Relaxed structures: Hf2ZrSe6

One point defect at a time was put into Hf2ZrSe6: Se vacancy (next to 1 Hf and 2 Zr); Hf vacancy; Zr-on-Hf antisite. The perfect cell has 27 atoms. Its lattice was held, and the atoms relaxed.

A neutral Se vacancy (next to 1 Hf and 2 Zr) in Hf2ZrSe6 (C2/m), 27-atom cell, spin-polarized, relaxed in r2SCAN+D3(BJ):
26
Lattice="6.9937 5.6476 0.0932 -6.9937 5.6476 -0.0932 -2.5656 0 8.6163" pbc="T T T"
Se 1.936 1.826 0.266
Se 1.936 5.705 0.266
Se -7.359 5.616 2.521
Se -0.382 3.765 2.649
Se -0.365 7.562 2.614
Hf 1.493 1.905 2.884
Hf 1.493 5.625 2.884
Se -3.677 5.573 3.031
Hf -5.589 3.765 3.123
Se 3.317 7.605 3.124
Se 3.38 3.765 3.167
Se -5.883 7.525 5.443
Se 1.11 5.653 5.536
Se -5.943 3.765 5.591
Hf -3.967 1.871 5.669
Hf -3.967 5.659 5.669
Hf -4.034 9.413 5.729
Se -2.121 3.765 5.91
Se -2.135 7.522 6.007
Se 4.858 5.656 6.1
Se -4.597 2.001 8.295
Se -4.597 5.529 8.295
Se -4.299 9.413 8.383
Zr -2.763 0.297 8.587
Zr -2.51 3.765 8.577
Zr -2.763 7.234 8.587

A neutral Se vacancy (next to 1 Hf and 2 Zr) in Hf2ZrSe6 (C2/m), 27-atom cell, spin-polarized, relaxed in PBE+D3(BJ) (doubtful):
26
Lattice="6.8717 5.5918 0.1161 -6.8717 5.5918 -0.1161 -2.4911 0 8.5055" pbc="T T T"
Se 1.929 1.79 0.23
Se 1.929 5.666 0.23
Se -7.279 5.551 2.492
Se -0.427 3.728 2.622
Se -0.408 7.496 2.608
Hf 1.469 1.881 2.865
Se -3.538 5.529 2.949
Hf 1.469 5.575 2.865
Hf -5.462 3.728 3.062
Se 3.377 3.728 3.106
Se 3.333 7.518 3.065
Se -5.82 7.439 5.387
Se -5.851 3.728 5.539
Se 1.052 5.608 5.503
Hf -3.859 1.858 5.589
Hf -3.859 5.598 5.589
Hf -3.949 9.32 5.632
Se -1.98 3.728 5.809
Se -2.014 7.469 5.913
Se 4.857 5.579 6.029
Se -4.506 1.975 8.223
Se -4.506 5.48 8.223
Se -4.324 9.32 8.281
Zr -2.693 0.237 8.476
Zr -2.403 3.728 8.455
Zr -2.693 7.219 8.476

A neutral Hf vacancy in Hf2ZrSe6 (C2/m), 27-atom cell, spin-polarized, relaxed in r2SCAN+D3(BJ) (doubtful: the cell, or its vacuum, may be too small for this result):
26
Lattice="6.9937 5.6476 0.0932 -6.9937 5.6476 -0.0932 -2.5656 0 8.6163" pbc="T T T"
Zr -0.16 3.738 0.071
Zr 6.946 5.648 0.095
Zr -0.16 7.557 0.071
Se 1.804 1.951 0.158
Se 1.804 9.344 0.158
Se -2.251 5.648 0.338
Se 1.722 5.648 0.254
Se -7.221 5.648 2.581
Se -3.307 5.648 2.558
Hf -5.373 3.729 2.731
Hf -5.373 7.566 2.731
Se -0.314 3.7 2.781
Se -0.314 7.596 2.781
Hf 1.515 5.648 2.904
Se 3.443 3.826 3.143
Se 3.443 7.469 3.143
Se -5.613 3.932 5.322
Se -5.613 7.363 5.322
Se 1.064 5.648 5.535
Hf -4.03 1.89 5.7
Hf -4.03 9.406 5.7
Se -2.45 3.924 6.084
Se 4.858 5.648 6.056
Se -2.45 7.371 6.084
Se -4.557 1.822 8.338
Se -4.557 9.473 8.338

A neutral Hf vacancy in Hf2ZrSe6 (C2/m), 27-atom cell, spin-polarized, relaxed in PBE+D3(BJ) (doubtful):
26
Lattice="6.8717 5.5918 0.1161 -6.8717 5.5918 -0.1161 -2.4911 0 8.5055" pbc="T T T"
Se 1.853 1.904 0.14
Zr -0.098 3.712 0.058
Zr -0.098 7.472 0.058
Se 1.853 9.28 0.14
Se -2.177 5.592 0.292
Se 1.809 5.592 0.26
Se -7.207 5.592 2.512
Se -3.268 5.592 2.548
Hf -5.327 3.706 2.69
Hf -5.327 7.477 2.69
Se -0.38 3.69 2.763
Se -0.38 7.493 2.763
Hf 1.496 5.592 2.905
Se 3.425 3.762 3.099
Se 3.425 7.422 3.099
Se -5.644 3.898 5.253
Se -5.644 7.286 5.253
Se 1.037 5.592 5.521
Hf -3.942 1.942 5.623
Hf -3.942 9.242 5.623
Se -2.24 3.885 5.997
Se 4.816 5.592 5.954
Se -2.24 7.299 5.997
Se -4.477 1.829 8.248
Se -4.477 9.355 8.248
Zr 4.341 5.592 8.586

A neutral Zr-on-Hf antisite in Hf2ZrSe6 (C2/m), 27-atom cell, relaxed in r2SCAN+D3(BJ):
27
Lattice="6.9937 5.6476 0.0932 -6.9937 5.6476 -0.0932 -2.5656 0 8.6163" pbc="T T T"
Zr 0.001 3.764 0.002
Zr 0.001 7.531 0.002
Zr 6.992 5.648 0.094
Se 1.897 1.881 0.275
Se 1.897 5.648 0.275
Se 1.897 9.414 0.275
Se -7.392 5.648 2.567
Se -0.398 3.766 2.66
Se -0.398 7.529 2.66
Hf 1.475 1.884 2.906
Hf 1.478 5.648 2.907
Hf 1.475 9.411 2.906
Se -3.644 5.648 3.052
Se 3.353 3.765 3.164
Se 3.353 7.53 3.164
Se -5.928 3.749 5.447
Se -5.928 7.546 5.447
Se 1.075 5.648 5.544
Zr -4.042 5.648 5.709
Hf 2.952 3.768 5.802
Hf 2.952 7.528 5.802
Se -2.157 3.749 5.962
Se -2.157 7.547 5.962
Se 4.827 5.648 6.051
Se -4.463 1.883 8.341
Se -4.463 9.413 8.341
Se -4.46 5.648 8.36

A neutral Zr-on-Hf antisite in Hf2ZrSe6 (C2/m), 27-atom cell, relaxed in PBE+D3(BJ):
27
Lattice="6.8717 5.5918 0.1161 -6.8717 5.5918 -0.1161 -2.4911 0 8.5055" pbc="T T T"
Zr -0.001 0 0
Zr 0.001 3.727 0.001
Zr 0.001 7.457 0.001
Se 1.916 1.863 0.248
Se 1.916 5.592 0.249
Se 1.916 9.321 0.248
Se -7.309 5.592 2.534
Se -0.437 3.729 2.65
Se -0.437 7.455 2.65
Hf -5.412 3.727 2.759
Hf 1.46 1.864 2.875
Hf 1.461 5.592 2.875
Se -3.514 5.592 2.98
Se 3.36 3.728 3.112
Se 3.36 7.456 3.112
Se -5.859 3.715 5.39
Se -5.859 7.469 5.39
Se 1.02 5.592 5.509
Zr -3.951 5.592 5.63
Hf 2.92 3.729 5.746
Hf 2.92 7.454 5.746
Se -2.046 3.715 5.86
Se -2.046 7.469 5.86
Se 4.819 5.592 5.973
Se -4.407 1.864 8.257
Se -4.405 5.592 8.272
Se -4.407 9.319 8.257
